Computed properties of Be2Mg4Te3Se2S (Cm)

Be2Mg4Te3Se2S was derived from BeZn2Te3 (P3m1; itself made from ZnTe by substitution) by replacing 33.3% of the Te by Se in an ordered pattern, then replacing Zn by Mg, then replacing 25% of the Te by S in an ordered pattern.

Method
HSE06: hybrid DFT (our DFT code), gave the structure
r2SCAN: meta-GGA DFT (our DFT code), relaxed for itself

Computing times, on virtual CPUs of a shared AMD EPYC server
Method | k-points | One run
HSE06 (our DFT code) | 6×4×6 | 97 s on 8 CPUs
r2SCAN (our DFT code) | 6×4×6 | 3.3 min on 1 CPU
r2SCAN+D4 (our DFT code) | 6×4×6 | 1.9 min on 1 CPU
MGGAC (VASP) | 6×4×6 | not given
N12-SX (VASP) | 3×2×3 | not given
One run is the wall time to compute the 12-atom cell from scratch, at fixed geometry with those k-points, plus any analysis of its bands, orbitals and charges, which differs between methods.

Spin-orbit coupling is left out of the properties listed below, though the crystal holds Te. The formation energy's elemental references include the S8 molecule.

Structure
data_Be2Mg4Te3Se2S
_symmetry_space_group_name_H-M 'Cm'
_symmetry_Int_Tables_number 8
_cell_length_a 21.837
_cell_length_b 4.15
_cell_length_c 7.193
_cell_angle_alpha 90
_cell_angle_beta 109.23
_cell_angle_gamma 90
loop_
_atom_site_label
_atom_site_fract_x
_atom_site_fract_y
_atom_site_fract_z
Be1 0.741 0 0.7542
Be2 0.2498 0 0.2359
Mg1 0.0881 0 0.725
Mg2 0.5942 0 0.2929
Mg3 0.9029 0 0.2493
Mg4 0.4176 0 0.7373
S1 0.638 0 0.649
Te1 0.1346 0 0.1253
Se1 0.7786 0 0.1083
Te2 0.2814 0 0.6166
Te3 0.4616 0 0.136
Se2 0.9624 0 0.6203

Properties
Property | Method and value
Band gap (eV) | HSE06 gives 2.71, r2SCAN gives 2.42
Formation energy (eV/atom) | HSE06 gives −0.980, r2SCAN gives −1.007
Volume per atom (Å³) | HSE06 gives 25.65, r2SCAN gives 25.77

In HSE06 the gap is direct in this ordered cell.

Stability
At 0 K, the machine-learned potential PET-OMAD-S finds no imaginary vibration in a supercell of 24 atoms. Its HSE06 energy of mixing from BeMg2Te2Se and BeMg2SeS2 in the Cm structure is −5 meV/atom.